Crystal record: TiRu2Ni2Al3 (Amm2)

The starting structure is that of RuAl (Pm-3m), with 1/4 of the Al replaced by Ti and 1/2 of the Ru replaced by Ni in one ordered arrangement.

How was it computed?
The geometry is from r2SCAN (our DFT code, 500 eV cutoff) under symmetry constraints. Values from PBEsol (our DFT code), the machine-learned potential MACE-MPA-0 and the hybrid HSE06 (our DFT code) follow a separate relaxation.

Computing times, on virtual CPUs of a shared AMD EPYC server
Method | k-points | One run
r2SCAN (our DFT code) | 13×8×8 | 2 min on 1 CPU
r2SCAN (VASP) | 13×8×8 | not given
PBEsol (our DFT code) | 13×8×8 | 76 s on 1 CPU
r2SCAN+rVV10 (our DFT code) | 13×8×8 | 97 s on 1 CPU
HSE06 (our DFT code) | 12×8×8 | 65 s on 12 CPUs
MACE-MPA-0 | n/a | under 1 s on 1 CPU
One run is the wall time to compute the 8-atom cell from scratch, at fixed geometry with those k-points, plus any analysis of its bands, orbitals and charges, which differs between methods.

The properties listed below are for a state with no moment on Ni. HSE06 tends to make a metal's bands too wide and its moments too large, so a GGA is often nearer to measurement. The density of states is a broadened average over interpolated bands, and can be 20% or more from the value at the Fermi level itself. A review of the runs doubts the density of states from HSE06 (our DFT code), as the k-mesh, or the interpolation on it, may be too coarse.

Where are the atoms?
data_TiRu2Ni2Al3
_symmetry_space_group_name_H-M 'Amm2'
_symmetry_Int_Tables_number 38
_cell_length_a 3.028
_cell_length_b 11.846
_cell_length_c 5.757
_cell_angle_alpha 90
_cell_angle_beta 90
_cell_angle_gamma 90
loop_
_atom_site_label
_atom_site_fract_x
_atom_site_fract_y
_atom_site_fract_z
Al1 0 0 0.5079
Al2 0 0.2509 0.4985
Ti1 0 0 0.0027
Ni1 0.5 0.3737 0.2477
Ru1 0.5 0.1265 0.2485

What does the calculation predict?
Property | r2SCAN | PBEsol | MACE-MPA-0 | HSE06
Formation energy (eV/atom) | −0.742 | −0.693 | −0.678 | −0.837
Bulk modulus (GPa) | n/a | 198 | 187 | 200
Density of states within 0.4 eV of E_F (states/eV per atom) | 0.43 | 0.46 | n/a | 0.30
Shear modulus (GPa) | n/a | 91 | 89 | 95

What is known of its stability?
At 0 K, PBEsol finds no imaginary vibration at the zone centre.